Crystal record: Pb3Sn2S4Se (I4mm)

The starting structure is that of PbS (Fm-3m), with 1/5 of the S replaced by Se and 2/5 of the Pb replaced by Sn in one ordered arrangement.

We optimised the atoms and lattice with plane-wave PBEsol in our DFT code, keeping the symmetry. For comparison we relaxed it with the machine-learned potential PET-OMAD-S.

Computing times, on virtual CPUs of a shared AMD EPYC server
Method | k-points | One run
PBEsol (our DFT code) | 6×6×6 | 52 s on 1 CPU
r2SCAN (VASP) | 6×6×6 | not given
HSE06 (our DFT code) | 4×4×4 | 82 s on 2 CPUs
PET-OMAD-S | n/a | under 1 s on 1 CPU
One run is the wall time to compute the 10-atom cell from scratch, at fixed geometry with those k-points, plus any analysis of its bands, orbitals and charges, which differs between methods. Semilocal runs correct the energies, forces and stresses of HSE06 (our DFT code) for a coarse k-mesh, and a single run's time leaves them out.

The formation energy's elemental references include the S8 molecule.

The crystal is tetragonal (I4mm). Its primitive cell in JSON:
{"lattice_angstrom": [[0.0, -4.1533, 0.0], [-4.1533, 0.0, 0.0], [2.0766, -2.0766, -14.7023]], "species": ["S", "S", "S", "S", "Se", "Sn", "Sn", "Pb", "Pb", "Pb"], "fractional": [[0.8997, 0.1003, 0.2006], [0.7024, 0.2976, 0.5953], [0.0959, 0.9041, 0.8083], [0.5013, 0.4987, 0.9974], [0.2996, 0.7004, 0.4008], [0.0, 0.0, 0.0001], [0.8008, 0.1992, 0.3985], [0.4027, 0.5973, 0.1946], [0.1978, 0.8022, 0.6044], [0.6, 0.4, 0.8001]]}

Property | Method and value
Formation energy (eV/atom) | PBEsol gives −0.517, PET-OMAD-S gives −0.508
Volume per atom (Å³) | PBEsol gives 25.36, PET-OMAD-S gives 25.42
Highest TO phonon at Γ (cm⁻¹) | PBEsol gives 217, PET-OMAD-S gives 208

It has no band gap in PBEsol.

The polar vibrations of monochalcogenides of Ge, Sn or Pb are sensitive to the pseudopotential, the basis and, with a narrow gap or none, the k-mesh. Under one functional, two programs can differ on them by tens of cm⁻¹, and even on whether the cell is stable, so a difference between methods needn't come from the functional. At 0 K, PBEsol finds it unstable, with imaginary vibration at the zone centre (down to 48i cm⁻¹).